Computed properties of GaAl2BAs4 (Cm)

GaAl2BAs4 was built from GaAl2BN4 (Cm; itself made from BN by substitution) by replacing N by As.

VASP relaxed the cell in PBE, with PBE PAW potentials (B, Al, Ga_d, As), a 520 eV cutoff, Gaussian smearing of 0.02 eV. That geometry also served for the hybrid HSE06@PBE (GPAW) and SCAN (VASP).

Computing times, on virtual CPUs of a shared server
Method | k-points | One run
PBE (VASP) | 7×4×7 | not given
SCAN (VASP) | 7×4×7 | not given
HSE06@PBE (GPAW) | 4×2×4 | 17 min on 8 CPUs
One run is the wall time to compute the 16-atom cell from scratch, at fixed geometry with those k-points, plus any analysis of its bands, orbitals and charges, which differs between methods.

A machine-learned potential finds that this structure, once disturbed, distorts and gains at least 78 meV per atom. The HSE06@PBE k-mesh misses a band edge, which was reached by a step of 0.10 eV along the PBE bands.

Monoclinic, Cm (No. 8), with a = 27.133 Å, b = 3.796 Å, c = 6.709 Å, β = 92.7°
B 2a (0.9259, 0, 0.717), 2a (0.5366, 0, 0.595)
As 2a (0.4569, 0, 0.603), 2a (0.2906, 0, 0.131), 2a (0.9222, 0, 0.036), 2a (0.8480, 0, 0.639), 2a (0.6544, 0, 0.046), 2a (0.5456, 0, 0.280), 2a (0.2108, 0, 0.555), 2a (0.0718, 0, 0.713)
Al 2a (0.3037, 0, 0.496), 2a (0.0792, 0, 0.090), 2a (0.2020, 0, 0.185), 2a (0.6656, 0, 0.690)
Ga 2a (0.8315, 0, 0.996), 2a (0.4552, 0, 0.225)

Ga has 4 As at 2.40 to 2.53 Å; B has 4 As at 2.14 to 2.25 Å.

Property | Method and value
Band gap (eV) | PBE gives 0.08, HSE06@PBE gives 0.65, SCAN gives 0.26
Formation energy (eV/atom) | PBE gives −0.057
Volume per atom (Å³) | PBE gives 21.57

The machine-learned potential MACE-MPA-0 has no result, as it relaxes the crystal to another structure.